Relaxed structures: PrMn2Ge2

Films of PrMn2Ge2 with (100) faces were cut to different thicknesses. Each has the bulk's composition, and bare surfaces. The in-plane lattice was held at the bulk's, and all atoms relaxed.

PrMn2Ge2 (I4/mmm), spin-polarized, relaxed in PBEsol (our DFT code):
{"group": "I4/mmm", "cell": {"a": 3.946, "c": 10.603}, "sites": [["Ge", "4e", 0, 0, 0.3778], ["Mn", "4d", 0, 0.5, 0.25], ["Pr", "2a", 0, 0, 0]]}

PrMn2Ge2 (I4/mmm), spin-polarized, relaxed in r2SCAN (VASP) (doubtful):
{"group": "I4/mmm", "cell": {"a": 4.224, "c": 11.088}, "sites": [["Ge", "4e", 0, 0, 0.3827], ["Mn", "4d", 0, 0.5, 0.25], ["Pr", "2a", 0, 0, 0]]}

The (100) surface of PrMn2Ge2 (I4/mmm), 3.9 Å film, spin-polarized, relaxed in PBEsol (our DFT code):
10
Lattice="10.6032 0 0 0 3.9459 0 0 0 14.9555" pbc="T T F"
Ge 1.37 1.973 6.2
Ge 9.233 1.973 6.2
Mn 2.666 0 6.603
Mn 7.937 0 6.603
Pr 5.302 1.973 6.917
Pr 0 0 8.038
Mn 2.636 1.973 8.352
Mn 7.967 1.973 8.352
Ge 3.931 0 8.755
Ge 6.672 0 8.755

The (100) surface of PrMn2Ge2 (I4/mmm), 3.9 Å film, spin-polarized, relaxed in r2SCAN (VASP) (doubtful):
10
Lattice="11.1583 0 0 0 4.211 0 0 0 14.9555" pbc="T T F"
Mn 2.813 0 6.363
Mn 8.345 0 6.363
Ge 1.511 2.105 6.381
Ge 9.647 2.105 6.381
Pr 5.579 2.105 6.869
Pr 0 0 8.086
Ge 4.068 0 8.575
Ge 7.09 0 8.575
Mn 2.766 2.105 8.593
Mn 8.393 2.105 8.593
